Relaxed structures: CoNi2Si6

Hydrostatic pressure was applied to CoNi2Si6. The atoms and the lattice relaxed at each pressure.

CoNi2Si6 (Immm), at 2.5 GPa, relaxed in r2SCAN (VASP):
{"group": "Immm", "cell": {"a": 3.758, "b": 5.323, "c": 11.263}, "sites": [["Co", "2c", 0, 0, 0.5], ["Ni", "4i", 0, 0, 0.1672], ["Si", "4g", 0, 0.2532, 0], ["Si", "8l", 0, 0.2488, 0.3349]]}

CoNi2Si6 (Immm), at 2.5 GPa, relaxed in PBEsol (VASP):
{"group": "Immm", "cell": {"a": 3.764, "b": 5.326, "c": 11.263}, "sites": [["Co", "2c", 0, 0, 0.5], ["Ni", "4i", 0, 0, 0.1672], ["Si", "4g", 0, 0.2535, 0], ["Si", "8l", 0, 0.2492, 0.3349]]}

CoNi2Si6 (Immm), at 5 GPa, relaxed in r2SCAN (VASP):
{"group": "Immm", "cell": {"a": 3.742, "b": 5.303, "c": 11.214}, "sites": [["Co", "2c", 0, 0, 0.5], ["Ni", "4i", 0, 0, 0.1672], ["Si", "4g", 0, 0.2531, 0], ["Si", "8l", 0, 0.2488, 0.3349]]}

CoNi2Si6 (Immm), at 5 GPa, relaxed in PBEsol (VASP):
{"group": "Immm", "cell": {"a": 3.746, "b": 5.304, "c": 11.215}, "sites": [["Co", "2c", 0, 0, 0.5], ["Ni", "4i", 0, 0, 0.1672], ["Si", "4g", 0, 0.2534, 0], ["Si", "8l", 0, 0.2491, 0.3349]]}

CoNi2Si6 (Immm), at 10 GPa, relaxed in r2SCAN (VASP):
{"group": "Immm", "cell": {"a": 3.713, "b": 5.263, "c": 11.131}, "sites": [["Co", "2c", 0, 0, 0.5], ["Ni", "4i", 0, 0, 0.1672], ["Si", "4g", 0, 0.253, 0], ["Si", "8l", 0, 0.2488, 0.3348]]}

CoNi2Si6 (Immm), at 10 GPa, relaxed in PBEsol (VASP):
{"group": "Immm", "cell": {"a": 3.716, "b": 5.263, "c": 11.127}, "sites": [["Co", "2c", 0, 0, 0.5], ["Ni", "4i", 0, 0, 0.1672], ["Si", "4g", 0, 0.2532, 0], ["Si", "8l", 0, 0.2491, 0.3348]]}
